Relaxed structures: K5AuI4

One point defect at a time was put into K5AuI4: K vacancy (next to 4 Au and 2 I); K vacancy (next to 6 I); Li interstitial. The perfect cell has 30 atoms. Its lattice was held, and the atoms relaxed.

A neutral K vacancy (next to 4 Au and 2 I) in K5AuI4 (I4/mmm), 30-atom cell, spin-polarized, relaxed in r2SCAN:
{"group": "Fmmm", "cell": {"a": 7.028, "b": 21.083, "c": 35.071}, "sites": [["Au", "4b", 0, 0, 0.5], ["Au", "8h", 0, 0.2147, 0], ["I", "8i", 0, 0, 0.0963], ["I", "8i", 0, 0, 0.3001], ["I", "16m", 0, 0.1668, 0.402], ["I", "16m", 0, 0.1672, 0.1985], ["K", "8h", 0, 0.1422, 0.5], ["K", "8i", 0, 0, 0.1977], ["K", "8i", 0, 0, 0.4021], ["K", "16m", 0, 0.166, 0.0967], ["K", "16m", 0, 0.1662, 0.3001]]}

A neutral K vacancy (next to 4 Au and 2 I) in K5AuI4 (I4/mmm), 30-atom cell, spin-polarized, relaxed in PBEsol:
{"group": "Fmmm", "cell": {"a": 6.948, "b": 20.843, "c": 34.675}, "sites": [["Au", "4b", 0, 0, 0.5], ["Au", "8h", 0, 0.2199, 0], ["I", "8i", 0, 0, 0.0968], ["I", "8i", 0, 0, 0.3001], ["I", "16m", 0, 0.1672, 0.1984], ["I", "16m", 0, 0.1673, 0.4023], ["K", "8h", 0, 0.1397, 0.5], ["K", "8i", 0, 0, 0.1978], ["K", "8i", 0, 0, 0.4019], ["K", "16m", 0, 0.166, 0.0966], ["K", "16m", 0, 0.1662, 0.3001]]}

A neutral K vacancy (next to 6 I) in K5AuI4 (I4/mmm), 30-atom cell, spin-polarized, relaxed in r2SCAN:
29
Lattice="4.9693 4.9693 0 9.9387 -4.9693 0 -2.4847 -2.4847 -17.5355" pbc="T T T"
K 2.489 -2.489 -17.53
K 7.45 -2.481 -17.53
I 2.485 2.485 -14.199
I 2.497 -2.497 -14.106
I 7.442 -2.472 -14.106
K 0 0 -14.052
K 5 -5 -14.038
K 4.938 0.031 -14.038
I 4.99 -0.021 -10.559
I 9.918 0.021 -10.559
K 2.472 -2.472 -10.519
K 7.467 -2.498 -10.519
I 0 0 -10.55
K 4.936 0.034 -7.055
K 9.972 -0.034 -7.055
I 2.499 -2.499 -6.964
I 7.439 -2.47 -6.964
K 0 0 -7.036
I 2.485 2.485 -6.877
K 7.454 -2.484 -3.461
K 7.454 2.484 -3.461
I 0 0 -3.448
I 4.972 -0.003 -3.431
I 9.936 0.003 -3.431
K 2.485 2.485 -3.435
Au 7.448 -2.478 -0.008
K 0 0 -0.033
Au 2.485 2.485 -0.001
Au 7.46 2.478 -0.008

A neutral K vacancy (next to 6 I) in K5AuI4 (I4/mmm), 30-atom cell, spin-polarized, relaxed in PBEsol:
29
Lattice="4.9127 4.9127 0 9.8253 -4.9127 0 -2.4563 -2.4563 -17.3376" pbc="T T T"
K 2.46 -2.46 -17.331
K 7.365 -2.452 -17.331
Au 0 0 -17.332
I 2.456 2.456 -14.027
K 4.939 -4.939 -13.898
I 2.469 -2.469 -13.93
I 7.357 -2.444 -13.93
K 0 0 -13.901
K 4.886 0.027 -13.898
K 7.395 -2.483 -10.401
K 2.43 -2.43 -10.401
I 0 0 -10.44
I 4.948 -0.036 -10.437
I 9.79 0.036 -10.437
K 0 0 -6.971
K 4.883 0.03 -6.966
K 9.855 -0.03 -6.966
I 2.471 -2.471 -6.888
I 7.354 -2.441 -6.888
I 2.456 2.456 -6.799
K 7.368 -2.456 -3.406
I 0 0 -3.434
I 4.915 -0.002 -3.406
I 9.823 0.002 -3.406
K 2.456 2.456 -3.38
K 7.369 2.456 -3.406
Au 7.362 -2.449 -0.004
K 0 0 -0.039
Au 7.376 2.449 -0.004

A neutral Li interstitial in K5AuI4 (I4/mmm), 30-atom cell, relaxed in r2SCAN:
31
Lattice="4.9693 4.9693 0 9.9387 -4.9693 0 -2.4847 -2.4847 -17.5355" pbc="T T T"
K 2.476 -2.486 -17.514
K -2.402 -2.418 -17.512
Au 0.082 0.05 -17.518
Au 4.96 0.015 -17.519
K 5.002 -4.931 -14.338
K 0.028 0.025 -14.265
K 5.006 0.053 -14.266
I 2.536 -2.442 -14.013
I 7.486 -2.446 -14.044
I 12.438 -2.449 -14.011
K 12.403 -2.489 -10.616
K 2.578 -2.391 -10.619
K 7.49 -2.441 -10.629
I -0.005 -0.01 -10.622
I 5.047 0.098 -10.623
I 9.974 0.044 -10.498
K 9.69 -5.019 -7.254
K 5.307 0.133 -7.256
I 7.498 -2.443 -7.006
K 9.983 0.041 -7.038
I 2.595 -2.2 -6.914
I 2.464 2.283 -6.911
Li 2.53 0.04 -5.283
I 4.79 0.01 -3.767
I 0.271 0.067 -3.766
I 9.983 0.037 -3.612
K 7.498 -2.448 -3.339
K 12.532 -2.199 -3.086
K 7.436 2.275 -3.088
Au 7.49 -2.453 -0.131
K 9.975 0.032 -0.002

A neutral Li interstitial in K5AuI4 (I4/mmm), 30-atom cell, relaxed in PBEsol:
31
Lattice="4.9127 4.9127 0 9.8253 -4.9127 0 -2.4563 -2.4563 -17.3376" pbc="T T T"
K 2.443 -2.472 -17.314
K -2.374 -2.386 -17.311
Au 0.09 0.05 -17.319
Au 4.889 0.002 -17.32
K 4.942 -4.875 -14.162
K 0.027 0.025 -14.092
K 4.945 0.052 -14.092
I 2.504 -2.416 -13.851
I 7.399 -2.418 -13.883
I 12.294 -2.42 -13.848
K 12.254 -2.462 -10.491
K 2.551 -2.356 -10.494
K 7.402 -2.41 -10.505
I -0.012 -0.012 -10.508
I 4.992 0.106 -10.508
I 9.857 0.048 -10.382
K 9.58 -4.966 -7.176
K 5.253 0.138 -7.178
K 9.872 0.042 -6.963
I 7.416 -2.414 -6.926
I 2.575 -2.17 -6.834
I 2.433 2.254 -6.828
Li 2.504 0.04 -5.228
I 4.738 0.005 -3.725
I 0.271 0.072 -3.724
I 9.872 0.037 -3.576
K 7.416 -2.42 -3.317
K 12.395 -2.172 -3.063
K 7.351 2.248 -3.065
Au 7.403 -2.43 -0.133
K 9.86 0.027 -0.002
